Computed properties of LiSrLaZr3O9 (P3m1)

LiSrLaZr3O9 was built from LiSrLaTi3O9 (P3m1) by replacing Ti by Zr.

The geometry is from PBE (VASP, 520 eV cutoff) under symmetry constraints. Values from the machine-learned potential SevenNet-0 follow a separate relaxation.

Computing times, on virtual CPUs of a shared server
Method | k-points | One run
PBE (VASP) | 7×7×5 | 4.8 min on 2 CPUs
SevenNet-0 | n/a | under 1 s on 1 CPU
One run is the wall time to compute the 15-atom cell from scratch, at fixed geometry with those k-points, plus any analysis of its bands, orbitals and charges, which differs between methods.

A machine-learned potential finds that this structure, once disturbed, distorts and gains at least 51 meV per atom.

The crystal is trigonal (P3m1). Its primitive cell in POSCAR format:
LiSrLaZr3O9
1.0
5.8516 0 0
-2.9258 5.0676 0
0 0 7.3428
Li O Zr Sr La
1 9 3 1 1
Direct
0.3333 0.6667 0.8617
0.172 0.828 0.6845
0.8386 0.1614 0.0213
0.5129 0.4871 0.3696
0.9741 0.4871 0.3696
0.6559 0.828 0.6845
0.3228 0.1614 0.0213
0.172 0.3441 0.6845
0.8386 0.6772 0.0213
0.5129 0.0259 0.3696
0.3333 0.6667 0.4935
0 0 0.8429
0.6667 0.3333 0.1536
0 0 0.299
0.6667 0.3333 0.6232

Sr has 3 O at 2.61 Å; La has 3 O at 2.43 Å.

At 0 K, SevenNet-0 finds it unstable, with imaginary vibration at the zone centre (down to 168i cm⁻¹).

Property | PBE | SevenNet-0
Band gap (eV) | 3.35 | n/a
Formation energy (eV/atom) | −3.183 | −3.128
Volume per atom (Å³) | 14.52 | 14.77
Harmonic-mean electron mass (m_e) | 1.305 | n/a
Harmonic-mean hole mass (m_e) | 1.61 | n/a

In PBE the gap is indirect; the valence edge is mainly O p; the conduction edge is mainly Zr d and La f.